Relaxed structures: LiAg3O2

In LiAg3O2, one Li atom in 4 was replaced by Zn or Cd. All runs used one cell of 24 atoms, in which the atoms and the lattice relaxed.

Zn substituting for Li in LiAg3O2 (Ibam), 1 in 4, relaxed in PBEsol (VASP):
{"group": "C2", "cell": {"a": 8.217, "b": 9.927, "c": 8.227, "beta": 93.1}, "sites": [["Ag", "4c", 0.1193, 0.1207, 0.1304], ["Ag", "4c", 0.1221, 0.3769, 0.3748], ["Ag", "4c", 0.1259, 0.3726, 0.8746], ["Ag", "4c", 0.1262, 0.8765, 0.3751], ["Ag", "4c", 0.1287, 0.8735, 0.8728], ["Ag", "4c", 0.1305, 0.6307, 0.6183], ["Li", "2b", 0, 0.1259, 0.5], ["Li", "4c", 0.2451, 0.1251, 0.7437], ["O", "4c", 0.0297, 0.5367, 0.222], ["O", "4c", 0.0384, 0.026, 0.7108], ["O", "4c", 0.2104, 0.2259, 0.5391], ["O", "4c", 0.2176, 0.712, 0.0294], ["Zn", "2a", 0, 0.6207, 0]]}

Cd substituting for Li in LiAg3O2 (Ibam), 1 in 4, relaxed in PBEsol (VASP):
{"group": "C2", "cell": {"a": 8.272, "b": 10.005, "c": 8.312, "beta": 92.48}, "sites": [["Ag", "4c", 0.1139, 0.3832, 0.861], ["Ag", "4c", 0.118, 0.1175, 0.1308], ["Ag", "4c", 0.1208, 0.8663, 0.3699], ["Ag", "4c", 0.1302, 0.6291, 0.6166], ["Ag", "4c", 0.1305, 0.3755, 0.3866], ["Ag", "4c", 0.1399, 0.8775, 0.8794], ["Cd", "2a", 0, 0.6321, 0], ["Li", "2b", 0, 0.1191, 0.5], ["Li", "4c", 0.2343, 0.1251, 0.7417], ["O", "4c", 0.0358, 0.019, 0.7118], ["O", "4c", 0.0456, 0.5355, 0.2431], ["O", "4c", 0.2102, 0.2213, 0.5401], ["O", "4c", 0.2463, 0.7244, 0.0378]]}
